Relaxed structures: Ge5Si3

In Ge5Si3, one Si atom in 12 (site 3 of 3) was replaced by B or P. All runs used one cell of 32 atoms, in which the atoms and the lattice relaxed.

B substituting for Si (site 3 of 3) in Ge5Si3 (P3m1), 1 in 12, relaxed in PBE (GPAW):
{"group": "P3m1", "cell": {"a": 7.887, "c": 13.004}, "sites": [["B", "1a", 0, 0, 0.8415], ["Ge", "1a", 0, 0, 0.6749], ["Ge", "1b", "1/3", "2/3", 0.0915], ["Ge", "1b", "1/3", "2/3", 0.4086], ["Ge", "1b", "1/3", "2/3", 0.9013], ["Ge", "1c", "2/3", "1/3", 0.1559], ["Ge", "3d", 0.1658, 0.3316, 0.1598], ["Ge", "3d", 0.3026, 0.1513, 0.8955], ["Ge", "3d", 0.3309, 0.1654, 0.0866], ["Ge", "3d", 0.3322, 0.1661, 0.4106], ["Ge", "3d", 0.5003, 0.0007, 0.6565], ["Si", "1b", "1/3", "2/3", 0.594], ["Si", "1c", "2/3", "1/3", 0.3456], ["Si", "3d", 0.1664, 0.3327, 0.3461], ["Si", "3d", 0.3271, 0.1636, 0.5969], ["Si", "3d", 0.5018, 0.0036, 0.8436]]}

P substituting for Si (site 3 of 3) in Ge5Si3 (P3m1), 1 in 12, spin-polarized, relaxed in PBE (GPAW):
{"group": "P3m1", "cell": {"a": 7.991, "c": 13.04}, "sites": [["Ge", "1a", 0, 0, 0.655], ["Ge", "1b", "1/3", "2/3", 0.0944], ["Ge", "1b", "1/3", "2/3", 0.4068], ["Ge", "1b", "1/3", "2/3", 0.904], ["Ge", "1c", "2/3", "1/3", 0.1589], ["Ge", "3d", 0.0013, 0.5007, 0.6536], ["Ge", "3d", 0.1667, 0.3334, 0.1599], ["Ge", "3d", 0.3319, 0.166, 0.0933], ["Ge", "3d", 0.3324, 0.1662, 0.4088], ["Ge", "3d", 0.3371, 0.1686, 0.902], ["P", "1a", 0, 0, 0.8418], ["Si", "1b", "1/3", "2/3", 0.592], ["Si", "1c", "2/3", "1/3", 0.348], ["Si", "3d", 0.0034, 0.5017, 0.84], ["Si", "3d", 0.1666, 0.3332, 0.347], ["Si", "3d", 0.3342, 0.1671, 0.5952]]}
